Computed properties of BaSrAs (I4/mmm)

BaSrAs was derived from BaCaAs (I4/mmm; itself made from Ca2As by substitution) by replacing Ca by Sr.

How was it computed?
The geometry is from PBE (VASP, 450 eV cutoff) under symmetry constraints. Single-point runs followed with SCAN (VASP). Values from the machine-learned potential SevenNet-l3i5 follow a separate relaxation.

Computing times, on virtual CPUs of a shared server
Method | k-points | One run
PBE (VASP) | 7×7×7 | 2.5 min on 1 CPU
SCAN (VASP) | 7×7×7 | 3.9 min on 4 CPUs
SevenNet-l3i5 | n/a | under 1 s on 1 CPU
One run is the wall time to compute the 6-atom cell from scratch, at fixed geometry with those k-points, plus any analysis of its bands, orbitals and charges, which differs between methods.

A machine-learned potential finds that this structure, once disturbed, distorts and gains at least 56 meV per atom. The density of states is a broadened average over interpolated bands, and can be 20% or more from the value at the Fermi level itself.

Where are the atoms?
data_BaSrAs
_symmetry_space_group_name_H-M 'I4/mmm'
_symmetry_Int_Tables_number 139
_cell_length_a 4.956
_cell_length_b 4.956
_cell_length_c 17.5
_cell_angle_alpha 90
_cell_angle_beta 90
_cell_angle_gamma 90
loop_
_atom_site_label
_atom_site_fract_x
_atom_site_fract_y
_atom_site_fract_z
Sr1 0 0 0.3153
As1 0 0 0.1378
Ba1 0 0.5 0

What does the calculation predict?
Formation energy (eV/atom): PBE gives −0.803, SevenNet-l3i5 gives −0.826
Volume per atom (Å³): PBE gives 35.82, SevenNet-l3i5 gives 35.78
Bulk modulus (GPa): SevenNet-l3i5 gives 23
Density of states at E_F (states/eV per atom): PBE gives 0.45, SCAN gives 0.34

It has no band gap in PBE, and the states at the Fermi level are mainly Ba d. Local-orbital PBEsol in the program SIESTA disagrees on the volume per atom, giving 32.79 Å³.

What is known of its stability?
At 0 K, local-orbital PBEsol in the program SIESTA finds no imaginary vibration at the zone centre, though SevenNet-l3i5 finds it unstable, with imaginary vibration in a supercell of 24 atoms (down to 35i cm⁻¹).